Relaxed structures: Sn4Ge3

Films of Sn4Ge3 were cut with (001) or (110) faces. Each has the bulk's composition, and bare surfaces. The in-plane lattice was held at the bulk's, and all atoms relaxed.

Sn4Ge3 (C2/m), relaxed in PBEsol (GPAW):
{"group": "C2/m", "cell": {"a": 13.106, "b": 4.214, "c": 6.807, "beta": 116.53}, "sites": [["Ge", "2a", 0, 0, 0], ["Ge", "4i", 0.2214, 0, 0.3448], ["Sn", "4i", 0.0333, 0.5, 0.3146], ["Sn", "4i", 0.1762, 0, 0.8213]]}

The (001) surface of Sn4Ge3 (C2/m), 12.1 Å film, relaxed in PBEsol (GPAW):
14
Lattice="4.2145 0 0 -2.1072 6.5512 0 0 0 23.2065" pbc="T T F"
Sn 0 3.524 6.573
Ge 2.107 1.4 6.818
Sn 2.107 6.086 7.291
Ge 2.107 3.459 8.562
Sn 2.107 0.832 9.68
Ge 2.107 5.627 10.24
Sn 0 3.487 10.66
Sn 0 0.957 12.547
Ge 0 5.367 12.966
Sn 2.107 3.612 13.526
Ge 2.107 0.984 14.645
Sn 0 4.908 15.915
Ge 2.107 3.044 16.389
Sn 0 0.919 16.634

The (110) surface of Sn4Ge3 (C2/m), 8.0 Å film, relaxed in PBEsol (GPAW):
14
Lattice="6.8054 -0.04 0 -2.8892 6.2464 0 0 0 20.6776" pbc="T T F"
Sn -0.588 6.004 7.117
Ge 3.225 2.569 7.478
Sn -0.696 2.916 7.72
Ge 3.697 5.114 8.12
Sn 4.498 0.512 9.156
Ge 1.339 1.52 9.22
Sn -1.342 4.389 10.248
Sn 2.394 3.826 10.429
Ge 2.603 0.448 11.458
Sn -0.557 1.455 11.522
Ge 4.161 3.06 12.558
Sn 1.748 5.298 12.957
Ge -2.173 5.645 13.199
Sn 1.64 2.21 13.561
